Relaxed structures: LaHfNbO6

Biaxial strain was applied to LaHfNbO6 in the (0001) plane. Positive strain is tensile. The atoms and the rest of the lattice relaxed, so that the only stress is the imposed one.

LaHfNbO6 (P-31c), relaxed in PBEsol (our DFT code):
{"group": "P-31c", "cell": {"a": 5.369, "c": 10.157}, "sites": [["Hf", "2c", "1/3", "2/3", 0.25], ["La", "2b", 0, 0, 0], ["Nb", "2d", "1/3", "2/3", 0.75], ["O", "12i", 0.0117, 0.3727, 0.6416]]}

LaHfNbO6 (P-31c), relaxed in r2SCAN+D3(BJ)-ATM (our DFT code):
{"group": "P-31c", "cell": {"a": 5.387, "c": 10.187}, "sites": [["Hf", "2c", "1/3", "2/3", 0.25], ["La", "2b", 0, 0, 0], ["Nb", "2d", "1/3", "2/3", 0.75], ["O", "12i", 0.0116, 0.3744, 0.6419]]}

LaHfNbO6 (P-31c), relaxed in r2SCAN-L (VASP):
{"group": "P-31c", "cell": {"a": 5.388, "c": 10.202}, "sites": [["Hf", "2c", "1/3", "2/3", 0.25], ["La", "2b", 0, 0, 0], ["Nb", "2d", "1/3", "2/3", 0.75], ["O", "12i", 0.0106, 0.3732, 0.642]]}

LaHfNbO6 (P-31c), -1% biaxial strain in the (0001) plane, relaxed in r2SCAN (our DFT code):
{"group": "P-31c", "cell": {"a": 5.339, "c": 10.36}, "sites": [["Hf", "2c", "1/3", "2/3", 0.25], ["La", "2b", 0, 0, 0], ["Nb", "2d", "1/3", "2/3", 0.75], ["O", "12i", 0.0115, 0.3731, 0.6427]]}

LaHfNbO6 (P-31c), -1% biaxial strain in the (0001) plane, relaxed in PBEsol (our DFT code):
{"group": "P-31c", "cell": {"a": 5.315, "c": 10.287}, "sites": [["Hf", "2c", "1/3", "2/3", 0.25], ["La", "2b", 0, 0, 0], ["Nb", "2d", "1/3", "2/3", 0.75], ["O", "12i", 0.0116, 0.3716, 0.6419]]}

LaHfNbO6 (P-31c), -1% biaxial strain in the (0001) plane, relaxed in r2SCAN+D3(BJ)-ATM (our DFT code):
{"group": "P-31c", "cell": {"a": 5.333, "c": 10.317}, "sites": [["Hf", "2c", "1/3", "2/3", 0.25], ["La", "2b", 0, 0, 0], ["Nb", "2d", "1/3", "2/3", 0.75], ["O", "12i", 0.0115, 0.3733, 0.6423]]}

LaHfNbO6 (P-31c), -1% biaxial strain in the (0001) plane, relaxed in r2SCAN-L (VASP):
{"group": "P-31c", "cell": {"a": 5.335, "c": 10.328}, "sites": [["Hf", "2c", "1/3", "2/3", 0.25], ["La", "2b", 0, 0, 0], ["Nb", "2d", "1/3", "2/3", 0.75], ["O", "12i", 0.0105, 0.3722, 0.6423]]}

LaHfNbO6 (P-31c), -0.5% biaxial strain in the (0001) plane, relaxed in r2SCAN (our DFT code):
{"group": "P-31c", "cell": {"a": 5.366, "c": 10.295}, "sites": [["Hf", "2c", "1/3", "2/3", 0.25], ["La", "2b", 0, 0, 0], ["Nb", "2d", "1/3", "2/3", 0.75], ["O", "12i", 0.0116, 0.3737, 0.6425]]}

LaHfNbO6 (P-31c), -0.5% biaxial strain in the (0001) plane, relaxed in PBEsol (our DFT code):
{"group": "P-31c", "cell": {"a": 5.342, "c": 10.222}, "sites": [["Hf", "2c", "1/3", "2/3", 0.25], ["La", "2b", 0, 0, 0], ["Nb", "2d", "1/3", "2/3", 0.75], ["O", "12i", 0.0117, 0.3722, 0.6418]]}

LaHfNbO6 (P-31c), -0.5% biaxial strain in the (0001) plane, relaxed in r2SCAN+D3(BJ)-ATM (our DFT code):
{"group": "P-31c", "cell": {"a": 5.36, "c": 10.252}, "sites": [["Hf", "2c", "1/3", "2/3", 0.25], ["La", "2b", 0, 0, 0], ["Nb", "2d", "1/3", "2/3", 0.75], ["O", "12i", 0.0115, 0.3739, 0.6421]]}

LaHfNbO6 (P-31c), -0.5% biaxial strain in the (0001) plane, relaxed in r2SCAN-L (VASP):
{"group": "P-31c", "cell": {"a": 5.362, "c": 10.266}, "sites": [["Hf", "2c", "1/3", "2/3", 0.25], ["La", "2b", 0, 0, 0], ["Nb", "2d", "1/3", "2/3", 0.75], ["O", "12i", 0.0105, 0.3727, 0.6421]]}

LaHfNbO6 (P-31c), +0.5% biaxial strain in the (0001) plane, relaxed in r2SCAN (our DFT code):
{"group": "P-31c", "cell": {"a": 5.42, "c": 10.167}, "sites": [["Hf", "2c", "1/3", "2/3", 0.25], ["La", "2b", 0, 0, 0], ["Nb", "2d", "1/3", "2/3", 0.75], ["O", "12i", 0.0118, 0.3747, 0.6422]]}

LaHfNbO6 (P-31c), +0.5% biaxial strain in the (0001) plane, relaxed in PBEsol (our DFT code):
{"group": "P-31c", "cell": {"a": 5.396, "c": 10.091}, "sites": [["Hf", "2c", "1/3", "2/3", 0.25], ["La", "2b", 0, 0, 0], ["Nb", "2d", "1/3", "2/3", 0.75], ["O", "12i", 0.0118, 0.3732, 0.6415]]}

LaHfNbO6 (P-31c), +0.5% biaxial strain in the (0001) plane, relaxed in r2SCAN+D3(BJ)-ATM (our DFT code):
{"group": "P-31c", "cell": {"a": 5.414, "c": 10.122}, "sites": [["Hf", "2c", "1/3", "2/3", 0.25], ["La", "2b", 0, 0, 0], ["Nb", "2d", "1/3", "2/3", 0.75], ["O", "12i", 0.0117, 0.3748, 0.6418]]}

LaHfNbO6 (P-31c), +0.5% biaxial strain in the (0001) plane, relaxed in r2SCAN-L (VASP):
{"group": "P-31c", "cell": {"a": 5.416, "c": 10.134}, "sites": [["Hf", "2c", "1/3", "2/3", 0.25], ["La", "2b", 0, 0, 0], ["Nb", "2d", "1/3", "2/3", 0.75], ["O", "12i", 0.0106, 0.3737, 0.6418]]}

LaHfNbO6 (P-31c), +1% biaxial strain in the (0001) plane, relaxed in r2SCAN (our DFT code):
{"group": "P-31c", "cell": {"a": 5.447, "c": 10.104}, "sites": [["Hf", "2c", "1/3", "2/3", 0.25], ["La", "2b", 0, 0, 0], ["Nb", "2d", "1/3", "2/3", 0.75], ["O", "12i", 0.0118, 0.3751, 0.6421]]}

LaHfNbO6 (P-31c), +1% biaxial strain in the (0001) plane, relaxed in PBEsol (our DFT code):
{"group": "P-31c", "cell": {"a": 5.423, "c": 10.026}, "sites": [["Hf", "2c", "1/3", "2/3", 0.25], ["La", "2b", 0, 0, 0], ["Nb", "2d", "1/3", "2/3", 0.75], ["O", "12i", 0.0119, 0.3737, 0.6413]]}

LaHfNbO6 (P-31c), +1% biaxial strain in the (0001) plane, relaxed in r2SCAN+D3(BJ)-ATM (our DFT code):
{"group": "P-31c", "cell": {"a": 5.441, "c": 10.058}, "sites": [["Hf", "2c", "1/3", "2/3", 0.25], ["La", "2b", 0, 0, 0], ["Nb", "2d", "1/3", "2/3", 0.75], ["O", "12i", 0.0118, 0.3753, 0.6416]]}

LaHfNbO6 (P-31c), +1% biaxial strain in the (0001) plane, relaxed in r2SCAN-L (VASP):
{"group": "P-31c", "cell": {"a": 5.443, "c": 10.072}, "sites": [["Hf", "2c", "1/3", "2/3", 0.25], ["La", "2b", 0, 0, 0], ["Nb", "2d", "1/3", "2/3", 0.75], ["O", "12i", 0.0107, 0.3741, 0.6417]]}

LaHfNbO6 (P-31c), +1% biaxial strain in the (0001) plane, other dimensions held, relaxed in r2SCAN (our DFT code):
{"group": "P-31c", "cell": {"a": 5.447, "c": 10.232}, "sites": [["Hf", "2c", "1/3", "2/3", 0.25], ["La", "2b", 0, 0, 0], ["Nb", "2d", "1/3", "2/3", 0.75], ["O", "12i", 0.0119, 0.3746, 0.6431]]}

LaHfNbO6 (P-31c), +1% biaxial strain in the (0001) plane, other dimensions held, relaxed in PBEsol (our DFT code):
{"group": "P-31c", "cell": {"a": 5.423, "c": 10.157}, "sites": [["Hf", "2c", "1/3", "2/3", 0.25], ["La", "2b", 0, 0, 0], ["Nb", "2d", "1/3", "2/3", 0.75], ["O", "12i", 0.012, 0.373, 0.6424]]}

LaHfNbO6 (P-31c), +1% biaxial strain in the (0001) plane, other dimensions held, relaxed in r2SCAN+D3(BJ)-ATM (our DFT code):
{"group": "P-31c", "cell": {"a": 5.441, "c": 10.187}, "sites": [["Hf", "2c", "1/3", "2/3", 0.25], ["La", "2b", 0, 0, 0], ["Nb", "2d", "1/3", "2/3", 0.75], ["O", "12i", 0.0119, 0.3747, 0.6427]]}

LaHfNbO6 (P-31c), +1% biaxial strain in the (0001) plane, other dimensions held, relaxed in r2SCAN-L (VASP):
{"group": "P-31c", "cell": {"a": 5.443, "c": 10.2}, "sites": [["Hf", "2c", "1/3", "2/3", 0.25], ["La", "2b", 0, 0, 0], ["Nb", "2d", "1/3", "2/3", 0.75], ["O", "12i", 0.0108, 0.3735, 0.6427]]}
